Crystal record: Ge5C3 (Cm)

The starting structure is that of Ge (Fd-3m), with 3/8 of the Ge replaced by C in one ordered arrangement.

Method
PBEsol: plane-wave DFT (GPAW), gave the structure
PET-OMat-S: machine-learned potential, relaxed for itself

Computing times, on virtual CPUs of a shared server
Method | k-points | One run
PBEsol (GPAW) | 11×11×6 | 2.4 min on 4 CPUs
PET-OMat-S | n/a | under 1 s on 1 CPU
One run is the wall time to compute the 8-atom cell from scratch, at fixed geometry with those k-points, plus any analysis of its bands, orbitals and charges, which differs between methods.

The density of states is a broadened average over interpolated bands, and can be 20% or more from the value at the Fermi level itself. The formation energy's elemental references include diamond-cubic C.

Structure
The crystal is monoclinic (Cm). Its primitive cell in POSCAR format:
Ge5C3
1.0
5.4578 -1.6818 0.0834
5.4578 1.6818 0.0834
-0.9077 0 6.255
C Ge
3 5
Direct
0.4798 0.4798 0.4486
0.5553 0.5553 0.2606
0.3379 0.3379 0.4199
0.0265 0.0265 0.0582
0.0389 0.0389 0.6365
0.7442 0.7442 0.2931
0.8076 0.8076 0.9479
0.2598 0.2598 0.6853

Properties
Property | Method and value
Formation energy (eV/atom) | PBEsol gives 0.595, PET-OMat-S gives 0.604
Volume per atom (Å³) | PBEsol gives 14.38, PET-OMat-S gives 14.83
Bulk modulus (GPa) | PET-OMat-S gives 106
Density of states at E_F (states/eV per atom) | PBEsol gives 0.12

It has no band gap in PBEsol.

Stability
At 0 K, PET-OMat-S finds no imaginary vibration in a supercell of 64 atoms. In PBEsol it is unstable against its elements.